Computed properties of CoPd2Ni (Cmmm)

This crystal was built from CoPt2Ni (Cmmm; itself made from NiPt by substitution) by replacing Pt by Pd.

How was it computed?
Structure relaxed by PBE in the program VASP. Relaxed separately: the machine-learned potential PET-OMat-S.

Computing times, on virtual CPUs of a shared server
Method | k-points | One run
PBE (VASP) | 8×8×13 | 3 min on 2 CPUs
PET-OMat-S | n/a | under 1 s on 1 CPU
One run is the wall time to compute the 4-atom cell from scratch, at fixed geometry with those k-points, plus any analysis of its bands, orbitals and charges, which differs between methods.

The plasma energy is the unscreened one, from the bands' slopes on the Fermi surface, which was sampled on a fine grid of its own, and not on the k-mesh. It is not the plasmon's energy, which is shifted by transitions between bands. Among metals that have been measured, Drude fits to optical data mostly come within 10% of such values for simple and noble metals. They are up to about 40% lower for transition metals and their compounds, and lower still for strongly correlated ones. The mean over directions is a root mean square. The spins were started parallel, and another order may lie lower.

Where are the atoms?
Orthorhombic, Cmmm (No. 65), with a = 5.397 Å, b = 7.320 Å, c = 2.690 Å
Co 2d (0, 0, 1/2)
Ni 2c (0, 1/2, 1/2)
Pd 4e (1/4, 1/4, 0)

What is known of its stability?
At 0 K, PET-OMat-S finds a vibration that is very soft or unstable. In PBE it is unstable against its elements.

What does the calculation predict?
Formation energy (eV/atom): PBE gives 0.054, PET-OMat-S gives 0.051
Spin moment per atom (μB): PBE gives 0.84
Volume per atom (Å³): PBE gives 13.28, PET-OMat-S gives 13.21
Drude plasma energy (mean over directions), in eV: PBE gives 5.96

It has no band gap in PBE, and the states at the Fermi level are mainly Co d, Ni d and Pd d.